Relaxed structures: Bi3SbTe6

Sheets with different numbers of (100) layers were taken from layered Bi3SbTe6, stacked as in the bulk. Indices refer to the conventional cell of the ordered crystal (Cm). On the hexagonal axes of the simpler crystal in which Bi and Sb aren't told apart, (100) is of the type {0001}. Each sheet stands free in vacuum, and its atoms and in-plane lattice relaxed.

Bi3SbTe6 (Cm), relaxed in PBE+D3(BJ) (Quantum ESPRESSO):
{"group": "Cm", "cell": {"a": 20.184, "b": 4.354, "c": 7.549, "beta": 97.12}, "sites": [["Bi", "2a", 0.0984, 0, 0.6999], ["Bi", "2a", 0.1012, 0.5, 0.1998], ["Bi", "2a", 0.4006, 0, 0.7995], ["Sb", "2a", 0.3989, 0.5, 0.3009], ["Te", "2a", 0.1871, 0, 0.3975], ["Te", "2a", 0.1877, 0.5, 0.894], ["Te", "2a", 0.3141, 0.5, 0.5978], ["Te", "2a", 0.3149, 0, 0.1116], ["Te", "2a", 0.498, 0, 0.4955], ["Te", "2a", 0.4991, 0.5, 0.0034]]}
